Relaxed structures: Zn2Cd2S3Se

In Zn2Cd2S3Se, a fraction x of the Cd atoms was replaced by Mg. Every composition used one cell of 8 atoms with 2 of these sites, and the atoms and the lattice relaxed.

Zn2Cd2S3Se (Pmm2), relaxed in PBEsol (VASP):
{"group": "Pmm2", "cell": {"a": 3.992, "b": 7.937, "c": 5.72}, "sites": [["Cd", "2h", 0.5, 0.2415, 0.4931], ["S", "1c", 0.5, 0, 0.7775], ["S", "2g", 0, 0.2453, 0.2252], ["Se", "1d", 0.5, 0.5, 0.7739], ["Zn", "1a", 0, 0, 0.9948], ["Zn", "1b", 0, 0.5, 0.0172]]}

Zn2Cd2S3Se (Pmm2), relaxed in r2SCAN (GPAW):
{"group": "Pmm2", "cell": {"a": 4.008, "b": 7.97, "c": 5.758}, "sites": [["Cd", "2h", 0.5, 0.2419, 0.4934], ["S", "1c", 0.5, 0, 0.7779], ["S", "2g", 0, 0.2455, 0.2246], ["Se", "1d", 0.5, 0.5, 0.7745], ["Zn", "1a", 0, 0, 0.9951], ["Zn", "1b", 0, 0.5, 0.0165]]}

Zn2Cd2S3Se (Pmm2), relaxed in LDA (SIESTA):
{"group": "Pmm2", "cell": {"a": 3.97, "b": 7.891, "c": 5.686}, "sites": [["Cd", "2h", 0.5, 0.2403, 0.4924], ["S", "1c", 0.5, 0, 0.7761], ["S", "2g", 0, 0.2448, 0.2271], ["Se", "1d", 0.5, 0.5, 0.7718], ["Zn", "1a", 0, 0, 0.9943], ["Zn", "1b", 0, 0.5, 0.0189]]}

Zn2MgCdS3Se (Pm), relaxed in WC (GPAW):
{"group": "Pm", "cell": {"a": 5.664, "b": 3.962, "c": 7.869, "beta": 90.09}, "sites": [["Cd", "1b", 0.5039, 0.5, 0.758], ["Mg", "1b", 0.5104, 0.5, 0.2402], ["S", "1a", 0.7618, 0, 0.2452], ["S", "1a", 0.7765, 0, 0.7551], ["S", "1b", 0.2282, 0.5, 0.0069], ["Se", "1b", 0.2311, 0.5, 0.4931], ["Zn", "1a", 0.0054, 0, 0.0033], ["Zn", "1a", 0.9827, 0, 0.4982]]}

Zn2MgCdS3Se (Pm), relaxed in r2SCAN (GPAW):
{"group": "Pm", "cell": {"a": 5.688, "b": 3.98, "c": 7.917, "beta": 90.12}, "sites": [["Cd", "1b", 0.5036, 0.5, 0.7578], ["Mg", "1b", 0.5096, 0.5, 0.2409], ["S", "1a", 0.7597, 0, 0.2452], ["S", "1a", 0.7788, 0, 0.7547], ["S", "1b", 0.2288, 0.5, 0.0081], ["Se", "1b", 0.2312, 0.5, 0.4922], ["Zn", "1a", 0.0051, 0, 0.0039], ["Zn", "1a", 0.9832, 0, 0.4974]]}

Zn2MgCdS3Se (Pm), relaxed in HSE06 (VASP):
{"group": "Pm", "cell": {"a": 5.704, "b": 3.998, "c": 7.956, "beta": 90.12}, "sites": [["Cd", "1b", 0.5036, 0.5, 0.7576], ["Mg", "1b", 0.5095, 0.5, 0.2408], ["S", "1a", 0.7569, 0, 0.2452], ["S", "1a", 0.7772, 0, 0.7548], ["S", "1b", 0.2312, 0.5, 0.0086], ["Se", "1b", 0.233, 0.5, 0.4916], ["Zn", "1a", 0.0052, 0, 0.0045], ["Zn", "1a", 0.9833, 0, 0.497]]}

Zn2MgCdS3Se (Pm), relaxed in LDA (SIESTA):
{"group": "Pm", "cell": {"a": 5.644, "b": 3.95, "c": 7.837, "beta": 90.07}, "sites": [["Cd", "1b", 0.5047, 0.5, 0.7595], ["Mg", "1b", 0.5105, 0.5, 0.2401], ["S", "1a", 0.7611, 0, 0.2446], ["S", "1a", 0.7747, 0, 0.7552], ["S", "1b", 0.2288, 0.5, 0.0068], ["Se", "1b", 0.2328, 0.5, 0.4933], ["Zn", "1a", 0.0059, 0, 0.0026], ["Zn", "1a", 0.9814, 0, 0.4981]]}

Zn2Mg2S3Se (Pmm2), relaxed in PBEsol (VASP):
{"group": "Pmm2", "cell": {"a": 3.942, "b": 7.848, "c": 5.597}, "sites": [["Mg", "2h", 0.5, 0.2409, 0.4926], ["S", "1c", 0.5, 0, 0.7657], ["S", "2g", 0, 0.2449, 0.2366], ["Se", "1d", 0.5, 0.5, 0.7636], ["Zn", "1a", 0, 0, 0.9948], ["Zn", "1b", 0, 0.5, 0.0176]]}

Zn2Mg2S3Se (Pmm2), relaxed in r2SCAN (GPAW):
{"group": "Pmm2", "cell": {"a": 3.953, "b": 7.878, "c": 5.609}, "sites": [["Mg", "2h", 0.5, 0.2413, 0.4929], ["S", "1c", 0.5, 0, 0.7645], ["S", "2g", 0, 0.245, 0.2373], ["Se", "1d", 0.5, 0.5, 0.7631], ["Zn", "1a", 0, 0, 0.9948], ["Zn", "1b", 0, 0.5, 0.0172]]}

Zn2Mg2S3Se (Pmm2), relaxed in HSE06 (VASP):
{"group": "Pmm2", "cell": {"a": 3.968, "b": 7.911, "c": 5.626}, "sites": [["Mg", "2h", 0.5, 0.2412, 0.4929], ["S", "1c", 0.5, 0, 0.762], ["S", "2g", 0, 0.245, 0.2398], ["Se", "1d", 0.5, 0.5, 0.7607], ["Zn", "1a", 0, 0, 0.995], ["Zn", "1b", 0, 0.5, 0.0169]]}

Zn2Mg2S3Se (Pmm2), relaxed in LDA (SIESTA):
{"group": "Pmm2", "cell": {"a": 3.931, "b": 7.818, "c": 5.581}, "sites": [["Mg", "2h", 0.5, 0.2407, 0.4925], ["S", "1c", 0.5, 0, 0.7656], ["S", "2g", 0, 0.2445, 0.237], ["Se", "1d", 0.5, 0.5, 0.7624], ["Zn", "1a", 0, 0, 0.994], ["Zn", "1b", 0, 0.5, 0.019]]}
